Relaxed structures: TiNbAl2

In TiNbAl2, a fraction x of the Nb atoms was replaced by Ta. Every composition used one cell of 24 atoms with 6 of these sites, and the atoms and the lattice relaxed.

TiNbAl2 (P4/mmm), relaxed in r2SCAN:
{"group": "P4/mmm", "cell": {"a": 2.821, "c": 24.737}, "sites": [["Al", "2h", 0.5, 0.5, 0.0848], ["Al", "2h", 0.5, 0.5, 0.2542], ["Al", "2h", 0.5, 0.5, 0.4182], ["Nb", "1a", 0, 0, 0], ["Nb", "2g", 0, 0, 0.1695], ["Ti", "1b", 0, 0, 0.5], ["Ti", "2g", 0, 0, 0.3368]]}

TiNbAl2 (P4/mmm), relaxed in PBEsol:
{"group": "P4/mmm", "cell": {"a": 2.803, "c": 24.605}, "sites": [["Al", "2h", 0.5, 0.5, 0.0849], ["Al", "2h", 0.5, 0.5, 0.2545], ["Al", "2h", 0.5, 0.5, 0.4184], ["Nb", "1a", 0, 0, 0], ["Nb", "2g", 0, 0, 0.1698], ["Ti", "1b", 0, 0, 0.5], ["Ti", "2g", 0, 0, 0.3373]]}

TiNbAl2 (P4/mmm), relaxed in HISS:
{"group": "P4/mmm", "cell": {"a": 2.805, "c": 24.788}, "sites": [["Al", "2h", 0.5, 0.5, 0.0845], ["Al", "2h", 0.5, 0.5, 0.2533], ["Al", "2h", 0.5, 0.5, 0.4179], ["Nb", "1a", 0, 0, 0], ["Nb", "2g", 0, 0, 0.1686], ["Ti", "1b", 0, 0, 0.5], ["Ti", "2g", 0, 0, 0.3359]]}

TaTi6Nb5Al12 (I4mm), relaxed in PBEsol:
{"group": "I4mm", "cell": {"a": 3.964, "c": 49.171}, "sites": [["Al", "4b", 0, 0.5, 0.0408], ["Al", "4b", 0, 0.5, 0.1257], ["Al", "4b", 0, 0.5, 0.2106], ["Al", "4b", 0, 0.5, 0.2926], ["Al", "4b", 0, 0.5, 0.3742], ["Al", "4b", 0, 0.5, 0.4561], ["Nb", "2a", 0, 0, 0.0833], ["Nb", "2a", 0, 0, 0.1682], ["Nb", "2a", 0, 0, 0.4984], ["Nb", "2a", 0, 0, 0.5833], ["Nb", "2a", 0, 0, 0.6682], ["Ta", "2a", 0, 0, 0.9984], ["Ti", "2a", 0, 0, 0.252], ["Ti", "2a", 0, 0, 0.3333], ["Ti", "2a", 0, 0, 0.4148], ["Ti", "2a", 0, 0, 0.752], ["Ti", "2a", 0, 0, 0.8334], ["Ti", "2a", 0, 0, 0.9147]]}

TaTi2NbAl4 (I4/mmm), relaxed in PBEsol:
{"group": "I4/mmm", "cell": {"a": 3.964, "c": 49.142}, "sites": [["Al", "8g", 0, 0.5, 0.0424], ["Al", "8g", 0, 0.5, 0.1271], ["Al", "8g", 0, 0.5, 0.2091], ["Nb", "2a", 0, 0, 0], ["Nb", "4e", 0, 0, 0.415], ["Ta", "2b", 0, 0, 0.5], ["Ta", "4e", 0, 0, 0.0848], ["Ti", "4e", 0, 0, 0.1686], ["Ti", "4e", 0, 0, 0.25], ["Ti", "4e", 0, 0, 0.3316]]}

TaTi2NbAl4 (I4/mmm), relaxed in HISS:
{"group": "I4/mmm", "cell": {"a": 3.966, "c": 49.548}, "sites": [["Al", "8g", 0, 0.5, 0.0422], ["Al", "8g", 0, 0.5, 0.1266], ["Al", "8g", 0, 0.5, 0.2089], ["Nb", "2a", 0, 0, 0], ["Nb", "4e", 0, 0, 0.4156], ["Ta", "2b", 0, 0, 0.5], ["Ta", "4e", 0, 0, 0.0842], ["Ti", "4e", 0, 0, 0.1681], ["Ti", "4e", 0, 0, 0.2498], ["Ti", "4e", 0, 0, 0.3323]]}

Ta5Ti6NbAl12 (I4/mmm), relaxed in PBEsol:
{"group": "I4/mmm", "cell": {"a": 3.965, "c": 49.113}, "sites": [["Al", "8g", 0, 0.5, 0.0424], ["Al", "8g", 0, 0.5, 0.127], ["Al", "8g", 0, 0.5, 0.2091], ["Nb", "2b", 0, 0, 0.5], ["Ta", "2a", 0, 0, 0], ["Ta", "4e", 0, 0, 0.0849], ["Ta", "4e", 0, 0, 0.4152], ["Ti", "4e", 0, 0, 0.1684], ["Ti", "4e", 0, 0, 0.25], ["Ti", "4e", 0, 0, 0.3315]]}

TaTiAl2 (P4/mmm), relaxed in r2SCAN:
{"group": "P4/mmm", "cell": {"a": 2.816, "c": 24.703}, "sites": [["Al", "2h", 0.5, 0.5, 0.0846], ["Al", "2h", 0.5, 0.5, 0.2532], ["Al", "2h", 0.5, 0.5, 0.4178], ["Ta", "1a", 0, 0, 0], ["Ta", "2g", 0, 0, 0.1692], ["Ti", "1b", 0, 0, 0.5], ["Ti", "2g", 0, 0, 0.3359]]}

TaTiAl2 (P4/mmm), relaxed in PBEsol:
{"group": "P4/mmm", "cell": {"a": 2.803, "c": 24.557}, "sites": [["Al", "2h", 0.5, 0.5, 0.0848], ["Al", "2h", 0.5, 0.5, 0.2539], ["Al", "2h", 0.5, 0.5, 0.4181], ["Ta", "1a", 0, 0, 0], ["Ta", "2g", 0, 0, 0.1697], ["Ti", "1b", 0, 0, 0.5], ["Ti", "2g", 0, 0, 0.3367]]}
